Hexagonal Ru4SiPb from first principles

Ru4SiPb was built from Co4SiGe (P-6m2; itself made from Co2Ge by substitution) by replacing Co by Ru, then replacing Ge by Pb.

Method
VASP relaxed the cell in PBE, with PBE PAW potentials (Si, Ru_pv, Pb_d), a 500 eV cutoff, Gaussian smearing of 0.1 eV. That geometry also served for r2SCAN (VASP). A copy was also relaxed with the machine-learned potential SevenNet-l3i5.

Computing times, on virtual CPUs of a shared server
Method | k-points | One run
PBE (VASP) | 10×10×7 | 3.3 min on 1 CPU
r2SCAN (VASP) | 10×10×7 | 4.9 min on 1 CPU
SevenNet-l3i5 | n/a | under 1 s on 1 CPU
One run is the wall time to compute the 6-atom cell from scratch, at fixed geometry with those k-points, plus any analysis of its bands, orbitals and charges, which differs between methods.

A machine-learned potential finds that this structure, once disturbed, distorts and gains at least 205 meV per atom. The density of states is a broadened average over interpolated bands, and can be 20% or more from the value at the Fermi level itself. Bulk Ru4SiPb was computed with parallel spins. At its relaxed geometry under PBE, the lower of two antiparallel starts ends within 15 meV per magnetic atom, so the true order is left open.

Structure
The crystal is hexagonal (P-6m2). Its primitive cell in JSON:
{"lattice_angstrom": [[4.4588, 0.0, 0.0], [-2.2294, 3.8614, 0.0], [0.0, 0.0, 5.3674]], "species": ["Si", "Ru", "Ru", "Ru", "Ru", "Pb"], "fractional": [[0.3333, 0.6667, 0.0], [0.3333, 0.6667, 0.5], [0.6667, 0.3333, 0.7686], [0.6667, 0.3333, 0.2314], [0.0, 0.0, 0.0], [0.0, 0.0, 0.5]]}

Properties
Method | Formation energy (eV/atom) | Spin moment per atom (μB) | Volume per atom (Å³) | Density of states at E_F (states/eV per atom)
PBE | 0.404 | 0.24 | 15.40 | 1.39
SevenNet-l3i5 | 0.286 | n/a | 15.16 | n/a
r2SCAN | n/a | 0.47 | n/a | 1.07

It has no band gap in PBE, and the states at the Fermi level are mainly Ru d.

Stability
At 0 K, SevenNet-l3i5 finds it unstable against strain. In PBE it is unstable against its elements.